Relaxed structures: In2Ga2Se3Te

In In2Ga2Se3Te, one Ga atom in 8 (site 2 of 2) was replaced by Si or Sn. All runs used one cell of 32 atoms, in which the atoms and the lattice relaxed.

Si substituting for Ga (site 2 of 2) in In2Ga2Se3Te (P3m1), 1 in 8, spin-polarized, relaxed in PBE+D3(BJ) (GPAW):
{"group": "P3m1", "cell": {"a": 7.961, "c": 16.308}, "sites": [["Ga", "1b", "1/3", "2/3", 0.5904], ["Ga", "3d", 0.3336, 0.1668, 0.5907], ["Ga", "3d", 0.5064, 0.0128, 0.9067], ["In", "1a", 0, 0, 0.0625], ["In", "1b", "1/3", "2/3", 0.43], ["In", "3d", 0.3331, 0.1666, 0.4297], ["In", "3d", 0.5043, 0.0085, 0.0666], ["Se", "1a", 0, 0, 0.3489], ["Se", "1a", 0, 0, 0.6571], ["Se", "1c", "2/3", "1/3", 0.8321], ["Se", "3d", 0.0002, 0.5001, 0.3491], ["Se", "3d", 0.0008, 0.5004, 0.6575], ["Se", "3d", 0.1597, 0.3194, 0.8428], ["Si", "1a", 0, 0, 0.9026], ["Te", "1c", "2/3", "1/3", 0.1687], ["Te", "3d", 0.1658, 0.3315, 0.1595]]}

Sn substituting for Ga (site 2 of 2) in In2Ga2Se3Te (P3m1), 1 in 8, spin-polarized, relaxed in PBE+D3(BJ) (GPAW):
{"group": "P3m1", "cell": {"a": 8.015, "c": 16.358}, "sites": [["Ga", "1b", "1/3", "2/3", 0.5898], ["Ga", "3d", 0.0022, 0.5011, 0.9074], ["Ga", "3d", 0.333, 0.1665, 0.5899], ["In", "1a", 0, 0, 0.0759], ["In", "1b", "1/3", "2/3", 0.4293], ["In", "3d", 0.0042, 0.5021, 0.067], ["In", "3d", 0.3329, 0.1665, 0.4296], ["Se", "1a", 0, 0, 0.3499], ["Se", "1a", 0, 0, 0.6567], ["Se", "1c", "2/3", "1/3", 0.8421], ["Se", "3d", 0.1798, 0.3596, 0.8336], ["Se", "3d", 0.5003, 0.0007, 0.3501], ["Se", "3d", 0.5004, 0.0007, 0.6555], ["Sn", "1a", 0, 0, 0.8994], ["Te", "1c", "2/3", "1/3", 0.1591], ["Te", "3d", 0.1697, 0.3394, 0.1661]]}
